Relaxed structures: TiB

Films of TiB with (001) faces were cut to different thicknesses. Each has the bulk's composition, and bare surfaces. The in-plane lattice was held at the bulk's, and all atoms relaxed.

The (001) surface of TiB (Pnma), 4.5 Å film, relaxed in PBEsol (GPAW):
8
Lattice="6.0607 0 0 0 3.0341 0 0 0 16.3664" pbc="T T F"
Ti 1.258 0.759 6.525
B 2.741 2.276 6.966
Ti 4.944 2.276 7.384
B 3.178 0.759 7.714
B 0.148 0.759 8.652
Ti 1.914 2.276 8.982
B 5.771 2.276 9.401
Ti 4.288 0.759 9.842

The (001) surface of TiB (Pnma), 4.5 Å film, relaxed in PBE (SIESTA):
8
Lattice="6.1087 0 0 0 3.0649 0 0 0 16.3664" pbc="T T F"
Ti 1.271 0.766 6.515
B 2.758 2.299 6.941
Ti 4.982 2.299 7.389
B 3.206 0.766 7.712
B 0.152 0.766 8.655
Ti 1.928 2.299 8.978
B 5.812 2.299 9.426
Ti 4.326 0.766 9.851

The (001) surface of TiB (Pnma), 6.8 Å film, relaxed in PBEsol (GPAW):
12
Lattice="6.0607 0 0 0 3.0341 0 0 0 18.6297" pbc="T T F"
Ti 1.163 0.759 6.48
B 2.721 2.276 6.801
B 3.18 0.759 7.474
Ti 4.974 2.276 7.6
B 0.19 0.759 8.851
Ti 1.932 2.276 8.862
Ti 4.128 0.759 9.768
B 5.87 2.276 9.779
Ti 1.086 0.759 11.03
B 2.881 2.276 11.155
B 3.34 0.759 11.829
Ti 4.898 2.276 12.149

The (001) surface of TiB (Pnma), 9.1 Å film, relaxed in PBEsol (GPAW):
16
Lattice="6.0607 0 0 0 3.0341 0 0 0 20.893" pbc="T T F"
Ti 1.188 0.759 6.457
B 2.731 2.276 6.784
B 3.197 0.759 7.496
Ti 4.975 2.276 7.592
B 0.194 0.759 8.824
Ti 1.957 2.276 8.832
B 5.886 2.276 9.725
Ti 4.114 0.759 9.851
Ti 1.084 0.759 11.042
B 2.855 2.276 11.168
B 3.224 0.759 12.069
Ti 4.987 2.276 12.061
Ti 1.945 2.276 13.301
B 0.167 0.759 13.397
B 5.762 2.276 14.109
Ti 4.218 0.759 14.436

The (001) surface of TiB (Pnma), 11.3 Å film, relaxed in PBEsol (GPAW):
20
Lattice="6.0607 0 0 0 3.0341 0 0 0 23.1563" pbc="T T F"
Ti 1.176 0.759 6.464
B 2.73 2.276 6.785
B 3.189 0.759 7.498
Ti 4.967 2.276 7.582
B 0.183 0.759 8.819
Ti 1.943 2.276 8.828
B 5.873 2.276 9.728
Ti 4.108 0.759 9.848
Ti 1.071 0.759 11.022
B 2.851 2.276 11.134
B 3.21 0.759 12.023
Ti 4.99 2.276 12.135
Ti 1.953 2.276 13.308
B 0.187 0.759 13.429
Ti 4.117 0.759 14.328
B 5.877 2.276 14.337
Ti 1.093 0.759 15.575
B 2.871 2.276 15.659
B 3.331 0.759 16.371
Ti 4.885 2.276 16.692

The (001) surface of TiB (Pnma), 11.3 Å film, relaxed in PBE (SIESTA):
20
Lattice="6.1087 0 0 0 3.0649 0 0 0 23.1563" pbc="T T F"
Ti 1.189 0.766 6.424
B 2.742 2.299 6.737
B 3.216 0.766 7.47
Ti 5.003 2.299 7.555
B 0.187 0.766 8.792
Ti 1.956 2.299 8.8
B 5.919 2.299 9.72
Ti 4.142 0.766 9.838
Ti 1.081 0.766 11.015
B 2.872 2.299 11.124
B 3.237 0.766 12.032
Ti 5.028 2.299 12.142
Ti 1.967 2.299 13.319
B 0.19 0.766 13.437
Ti 4.153 0.766 14.356
B 5.922 2.299 14.364
Ti 1.106 0.766 15.602
B 2.893 2.299 15.686
B 3.367 0.766 16.419
Ti 4.919 2.299 16.732
